Relaxed structures: Be2Mn

Films of Be2Mn with (10-10) faces were cut to different thicknesses. Each has the bulk's composition, and bare surfaces. The in-plane lattice was held at the bulk's, and all atoms relaxed.

The (10-10) surface of Be2Mn (P63/mmc), 3.6 Å film, relaxed in PBEsol (Quantum ESPRESSO) (doubtful):
12
Lattice="4.11 0 0 0 6.6935 0 0 0 15.4355" pbc="T T F"
Be 2.055 1.673 6.494
Mn 0 0.503 6.814
Mn 0 2.843 6.814
Be 0.994 5.02 6.929
Be 3.116 5.02 6.929
Be 2.055 0 7.718
Be 2.055 3.347 7.718
Be 0.994 1.673 8.506
Be 3.116 1.673 8.506
Mn 0 3.85 8.622
Mn 0 6.19 8.622
Be 2.055 5.02 8.942

The (10-10) surface of Be2Mn (P63/mmc), 7.1 Å film, relaxed in PBEsol (Quantum ESPRESSO) (doubtful):
24
Lattice="4.11 0 0 0 6.6935 0 0 0 19.0087" pbc="T T F"
Be 2.055 1.673 6.441
Mn 0 0.528 6.8
Mn 0 2.818 6.8
Be 0.977 5.02 7.012
Be 3.133 5.02 7.012
Be 2.055 3.349 7.683
Be 2.055 6.691 7.683
Be 1.033 1.673 8.426
Be 3.077 1.673 8.426
Be 2.055 5.02 8.842
Mn 0 3.731 8.868
Mn 0 6.309 8.868
Mn 2.055 0.384 10.141
Mn 2.055 2.963 10.141
Be 0 1.673 10.167
Be 1.022 5.02 10.583
Be 3.088 5.02 10.583
Be 0 0.003 11.326
Be 0 3.344 11.326
Be 1.078 1.673 11.997
Be 3.032 1.673 11.997
Mn 2.055 3.875 12.209
Mn 2.055 6.165 12.209
Be 0 5.02 12.567

The (10-10) surface of Be2Mn (P63/mmc), 10.7 Å film, relaxed in PBEsol (Quantum ESPRESSO) (doubtful):
36
Lattice="4.11 0 0 0 6.6935 0 0 0 22.582" pbc="T T F"
Be 2.055 1.673 6.436
Mn 0 0.513 6.787
Mn 0 2.834 6.787
Be 0.974 5.02 7.034
Be 3.136 5.02 7.034
Be 2.055 3.36 7.699
Be 2.055 6.681 7.699
Be 1.035 1.673 8.393
Be 3.075 1.673 8.393
Mn 0 3.74 8.88
Be 2.055 5.02 8.897
Mn 0 6.301 8.88
Mn 2.055 0.407 10.104
Be 0 1.673 10.114
Mn 2.055 2.94 10.104
Be 1.052 5.02 10.657
Be 3.058 5.02 10.657
Be 0 0 11.291
Be 0 3.347 11.291
Be 1.052 1.673 11.925
Be 3.058 1.673 11.925
Mn 2.055 3.754 12.478
Be 0 5.02 12.468
Mn 2.055 6.287 12.478
Mn 0 0.393 13.702
Be 2.055 1.673 13.685
Mn 0 2.954 13.702
Be 1.035 5.02 14.189
Be 3.075 5.02 14.189
Be 2.055 0.013 14.883
Be 2.055 3.334 14.883
Be 0.974 1.673 15.548
Be 3.136 1.673 15.548
Mn 0 3.86 15.795
Mn 0 6.18 15.795
Be 2.055 5.02 16.146
